KCdF2Br (P4/mmm)

This crystal was derived from CsCdCl2Br (P4/mmm) by replacing Cs by K, then replacing Cl by F.

Method
Structure relaxed by HSE06 in our DFT code. Relaxed separately: r2SCAN (our DFT code) and the machine-learned potential PET-MAD-S 1.6.

Computing times, on virtual CPUs of a shared AMD EPYC server
Method | k-points | One run
HSE06 (our DFT code) | 5×5×4 | 40 s on 1 CPU
HSE06 (VASP) | 4×4×3 | not given
r2SCAN (our DFT code) | 5×5×4 | 15 s on 1 CPU
SCAN+rVV10 (VASP) | 5×5×4 | not given
rSCAN (VASP) | 5×5×4 | not given
r2SCANh (our DFT code) | 4×4×3 | 36 s on 1 CPU
PET-MAD-S 1.6 | n/a | under 1 s on 1 CPU
One run is the wall time to compute the 5-atom cell from scratch, at fixed geometry with those k-points, plus any analysis of its bands, orbitals and charges, which differs between methods. Semilocal runs correct the energies, forces and stresses of HSE06 (VASP) and r2SCANh (our DFT code) for a coarse k-mesh, and a single run's time leaves them out.

A machine-learned potential finds that this structure, once disturbed, distorts and gains at least 87 meV per atom. The formation energy's elemental references include the Br2 molecule.

Structure
data_KCdF2Br
_symmetry_space_group_name_H-M 'P4/mmm'
_symmetry_Int_Tables_number 123
_cell_length_a 4.478
_cell_length_b 4.478
_cell_length_c 5.538
_cell_angle_alpha 90
_cell_angle_beta 90
_cell_angle_gamma 90
loop_
_atom_site_label
_atom_site_fract_x
_atom_site_fract_y
_atom_site_fract_z
F1 0 0.5 0.5
Br1 0.5 0.5 0
Cd1 0.5 0.5 0.5
K1 0 0 0

K has 4 Br at 3.17 Å; Cd has 2 Br at 2.77 and 4 F at 2.24 Å.

Properties
Property | HSE06 | r2SCAN | PET-MAD-S 1.6
Band gap (eV) | 4.07 | 3.25 | n/a
Formation energy (eV/atom) | −2.088 | −2.221 | −2.237
Volume per atom (Å³) | 22.22 | 21.81 | 21.81
Bulk modulus (GPa) | n/a | n/a | 47
Harmonic-mean electron mass (m_e) | n/a | 0.367 | n/a
Harmonic-mean hole mass (m_e) | n/a | 0.69 | n/a

In HSE06 the gap is indirect; the conduction edge is mainly Cd s. Local-orbital LDA in the program CP2K disagrees on the band gap, giving 2.20 eV. The cohesive energies that follow leave out zero-point motion and spin-orbit coupling. Auxiliary-field quantum Monte Carlo (AFQMC, in our DFT code with VASP) gives a cohesive energy of 3.19 ± 0.09 eV/atom at the HSE06 geometry, while PBEsol gives 3.22, r2SCAN gives 3.17, Hartree-Fock gives 2.23 and the RPA on Hartree-Fock's orbitals gives 2.97.

Stability
At 0 K, PET-MAD-S 1.6 finds it unstable, with imaginary vibration at the zone centre (down to 109i cm⁻¹).